Relaxed structures: PtS2

Biaxial strain was applied to a sheet of PtS2 in its plane. Positive strain is tensile. Only the atoms relaxed in the strained cells.

A sheet of PtS2, relaxed in rSCAN (GPAW):
3
Lattice="1.769 3.064 0 -3.538 0 0 0 0 15.5087" pbc="T T F"
S 0 2.043 6.514
Pt 0 0 7.754
S -1.769 1.021 8.995

A sheet of PtS2, +1.2% biaxial strain in its plane, relaxed in PBE (VASP):
3
Lattice="1.8068 3.1295 0 -3.6136 0 0 0 0 15.5087" pbc="T T F"
S 0 2.086 6.55
Pt 0 0 7.754
S -1.807 1.043 8.959

A sheet of PtS2, +1.2% biaxial strain in its plane, relaxed in rSCAN (GPAW):
3
Lattice="1.79 3.1004 0 -3.5801 0 0 0 0 15.5087" pbc="T T F"
S 0 2.067 6.536
Pt 0 0 7.754
S -1.79 1.033 8.972

A sheet of PtS2, +2.4% biaxial strain in its plane, relaxed in PBE (VASP):
3
Lattice="1.8282 3.1666 0 -3.6564 0 0 0 0 15.5087" pbc="T T F"
S 0 2.111 6.573
Pt 0 0 7.754
S -1.828 1.056 8.935

A sheet of PtS2, +2.4% biaxial strain in its plane, relaxed in rSCAN (GPAW):
3
Lattice="1.8113 3.1372 0 -3.6225 0 0 0 0 15.5087" pbc="T T F"
S 0 2.091 6.559
Pt 0 0 7.754
S -1.811 1.046 8.95

A sheet of PtS2, +4.8% biaxial strain in its plane, relaxed in PBE (VASP):
3
Lattice="1.8711 3.2408 0 -3.7421 0 0 0 0 15.5087" pbc="T T F"
S 0 2.161 6.619
Pt 0 0 7.754
S -1.871 1.08 8.89

A sheet of PtS2, +4.8% biaxial strain in its plane, relaxed in LDA (ABINIT):
3
Lattice="1.8399 3.1869 0 -3.6799 0 0 0 0 15.5087" pbc="T T F"
S 0 2.125 6.64
Pt 0 0 7.754
S -1.84 1.062 8.868

A sheet of PtS2, +4.8% biaxial strain in its plane, relaxed in rSCAN (GPAW):
3
Lattice="1.8537 3.2107 0 -3.7074 0 0 0 0 15.5087" pbc="T T F"
S 0 2.14 6.603
Pt 0 0 7.754
S -1.854 1.07 8.906
